Computed properties of ZnY2SnS6 (P-6m2)

This crystal was derived from MgY2GeS6 (P-6m2; itself made from YMnO3 by substitution) by replacing Ge by Sn, then replacing Mg by Zn.

How was it computed?
PBE: plane-wave DFT (GPAW), gave the structure
PET-OMat-S: machine-learned potential, relaxed for itself

Computing times, on virtual CPUs of a shared server
Method | k-points | One run
PBE (GPAW) | 8×8×2 | 2.3 min on 2 CPUs
r2SCAN+rVV10 (VASP) | 8×8×2 | not given
PET-OMat-S | n/a | under 1 s on 1 CPU
One run is the wall time to compute the 10-atom cell from scratch, at fixed geometry with those k-points, plus any analysis of its bands, orbitals and charges, which differs between methods.

A machine-learned potential finds that this structure, once disturbed, distorts and gains at least 51 meV per atom. The density of states is a broadened average over interpolated bands, and can be 20% or more from the value at the Fermi level itself. The orbitals' densities at the program's own Fermi level add up to more than the PBE density of states. Two such values in three are over 10% too low, and some by half. The formation energy's elemental references include the S8 molecule.

Where are the atoms?
The crystal is hexagonal (P-6m2). Its primitive cell in POSCAR format:
ZnY2SnS6
1.0
4.3603 0 0
-2.1801 3.7761 0
0 0 14.7172
Zn S Sn Y
1 6 1 2
Direct
0.6667 0.3333 0.5
0.3333 0.6667 0.1703
0.6667 0.3333 0.6664
0.6667 0.3333 0.3336
0.3333 0.6667 0.8297
0 0 0
0 0 0.5
0.3333 0.6667 0
0 0 0.2715
0 0 0.7285

What is known of its stability?
At 0 K, PET-OMat-S finds it unstable, with imaginary vibration at the zone centre (down to 100i cm⁻¹).

What does the calculation predict?
Property | Method and value
Formation energy (eV/atom) | PBE gives −1.133, PET-OMat-S gives −1.116
Volume per atom (Å³) | PBE gives 24.23, PET-OMat-S gives 24.35
Density of states at E_F (states/eV per atom) | PBE gives 0.19

It has no band gap in PBE, and the states at the Fermi level are mainly S p.